Relaxed structures: NiAg2Cu4

In NiAg2Cu4, a fraction x of the Cu atoms was replaced by Ir. Every composition used one cell of 7 atoms with 4 of these sites, and the atoms and the lattice relaxed.

NiAg2Cu4 (Cm), relaxed in PBEsol:
{"group": "Cm", "cell": {"a": 8.359, "b": 3.65, "c": 5.901, "beta": 98.25}, "sites": [["Ag", "2a", 0.2857, 0, 0.8504], ["Ag", "2a", 0.4282, 0, 0.2915], ["Cu", "2a", 0.007, 0, 0.0003], ["Cu", "2a", 0.072, 0.5, 0.7106], ["Cu", "2a", 0.2077, 0.5, 0.149], ["Cu", "2a", 0.3564, 0.5, 0.5695], ["Ni", "2a", 0.1429, 0, 0.4288]]}

NiAg2Cu4 (Cm), relaxed in HSE06:
{"group": "Cm", "cell": {"a": 8.475, "b": 3.713, "c": 6.023, "beta": 98.12}, "sites": [["Ag", "2a", 0.2857, 0, 0.8501], ["Ag", "2a", 0.4279, 0, 0.2913], ["Cu", "2a", 0.0073, 0, 0.0018], ["Cu", "2a", 0.0723, 0.5, 0.7078], ["Cu", "2a", 0.2079, 0.5, 0.1508], ["Cu", "2a", 0.356, 0.5, 0.5687], ["Ni", "2a", 0.1429, 0, 0.4295]]}

NiAg2Cu3Ir (Cm), relaxed in PBEsol:
{"group": "Cm", "cell": {"a": 8.35, "b": 3.829, "c": 5.832, "beta": 98.7}, "sites": [["Ag", "2a", 0.2892, 0, 0.8387], ["Ag", "2a", 0.4232, 0, 0.3009], ["Cu", "2a", 0.0775, 0.5, 0.7171], ["Cu", "2a", 0.211, 0.5, 0.1477], ["Cu", "2a", 0.3554, 0.5, 0.569], ["Ir", "2a", 0.0092, 0, 0.0046], ["Ni", "2a", 0.1344, 0, 0.4221]]}

NiAg2Cu3Ir (Cm), relaxed in HSE06:
{"group": "Cm", "cell": {"a": 8.432, "b": 3.878, "c": 5.929, "beta": 99.18}, "sites": [["Ag", "2a", 0.2886, 0, 0.8391], ["Ag", "2a", 0.4241, 0, 0.2998], ["Cu", "2a", 0.0764, 0.5, 0.7194], ["Cu", "2a", 0.2103, 0.5, 0.1468], ["Cu", "2a", 0.3565, 0.5, 0.5694], ["Ir", "2a", 0.0092, 0, 0.0061], ["Ni", "2a", 0.1349, 0, 0.4194]]}

NiAg2Cu2Ir2 (Cm), relaxed in PBEsol:
{"group": "Cm", "cell": {"a": 8.265, "b": 3.885, "c": 6.024, "beta": 101.61}, "sites": [["Ag", "2a", 0.2804, 0, 0.8477], ["Ag", "2a", 0.4318, 0, 0.2926], ["Cu", "2a", 0.0714, 0.5, 0.7182], ["Cu", "2a", 0.2105, 0.5, 0.1441], ["Ir", "2a", 0.002, 0, 0.0002], ["Ir", "2a", 0.3587, 0.5, 0.574], ["Ni", "2a", 0.1452, 0, 0.4231]]}

NiAg2Cu2Ir2 (Cm), relaxed in HSE06:
{"group": "Cm", "cell": {"a": 8.477, "b": 3.873, "c": 6.109, "beta": 103.27}, "sites": [["Ag", "2a", 0.2781, 0, 0.851], ["Ag", "2a", 0.437, 0, 0.2951], ["Cu", "2a", 0.0675, 0.5, 0.72], ["Cu", "2a", 0.2113, 0.5, 0.144], ["Ir", "2a", 0.0022, 0, 0.9935], ["Ir", "2a", 0.351, 0.5, 0.5777], ["Ni", "2a", 0.153, 0, 0.4187]]}

NiAg2CuIr3 (Cm), relaxed in PBEsol:
{"group": "Cm", "cell": {"a": 8.577, "b": 3.796, "c": 6.038, "beta": 99.44}, "sites": [["Ag", "2a", 0.2899, 0, 0.8589], ["Ag", "2a", 0.425, 0, 0.2833], ["Cu", "2a", 0.0065, 0, 0], ["Ir", "2a", 0.0749, 0.5, 0.709], ["Ir", "2a", 0.2024, 0.5, 0.1472], ["Ir", "2a", 0.3583, 0.5, 0.5697], ["Ni", "2a", 0.1431, 0, 0.4318]]}

NiAg2CuIr3 (Cm), relaxed in HSE06:
{"group": "Cm", "cell": {"a": 8.648, "b": 3.792, "c": 6.092, "beta": 99.63}, "sites": [["Ag", "2a", 0.2902, 0, 0.8594], ["Ag", "2a", 0.424, 0, 0.2825], ["Cu", "2a", 0.0068, 0, 0.999], ["Ir", "2a", 0.0749, 0.5, 0.7057], ["Ir", "2a", 0.2007, 0.5, 0.1502], ["Ir", "2a", 0.3597, 0.5, 0.5707], ["Ni", "2a", 0.1437, 0, 0.4325]]}

NiAg2Ir4 (Cm), relaxed in PBEsol:
{"group": "Cm", "cell": {"a": 8.612, "b": 3.827, "c": 6.081, "beta": 98.42}, "sites": [["Ag", "2a", 0.287, 0, 0.8541], ["Ag", "2a", 0.4267, 0, 0.2872], ["Ir", "2a", 0.0082, 0, 0.0003], ["Ir", "2a", 0.0707, 0.5, 0.7096], ["Ir", "2a", 0.2087, 0.5, 0.1513], ["Ir", "2a", 0.3561, 0.5, 0.5691], ["Ni", "2a", 0.1426, 0, 0.4284]]}

NiAg2Ir4 (Cm), relaxed in HSE06:
{"group": "Cm", "cell": {"a": 8.644, "b": 3.808, "c": 6.143, "beta": 98.71}, "sites": [["Ag", "2a", 0.287, 0, 0.8557], ["Ag", "2a", 0.4275, 0, 0.2863], ["Ir", "2a", 0.0095, 0, 0.9976], ["Ir", "2a", 0.0691, 0.5, 0.7077], ["Ir", "2a", 0.2082, 0.5, 0.1518], ["Ir", "2a", 0.3552, 0.5, 0.5706], ["Ni", "2a", 0.1435, 0, 0.4304]]}
